Relaxed structures: YPd2Sn

In YPd2Sn, every Sn atom was replaced by In or Pb. Each began in the structure of YPd2Sn, and the atoms and the lattice relaxed within its symmetry.

YPd2In (Fm-3m), relaxed in PBEsol (VASP):
{"group": "Fm-3m", "cell": {"a": 6.692}, "sites": [["In", "4a", 0, 0, 0], ["Pd", "8c", 0.25, 0.25, 0.25], ["Y", "4b", 0, 0, 0.5]]}

YPd2Pb (Fm-3m), relaxed in PBEsol (VASP):
{"group": "Fm-3m", "cell": {"a": 6.782}, "sites": [["Pb", "4a", 0, 0, 0], ["Pd", "8c", 0.25, 0.25, 0.25], ["Y", "4b", 0, 0, 0.5]]}

YPd2Pb (Fm-3m), held on the lattice of YPd2Sn, relaxed in PBEsol (VASP):
{"group": "Fm-3m", "cell": {"a": 6.694}, "sites": [["Pb", "4a", 0, 0, 0], ["Pd", "8c", 0.25, 0.25, 0.25], ["Y", "4b", 0, 0, 0.5]]}
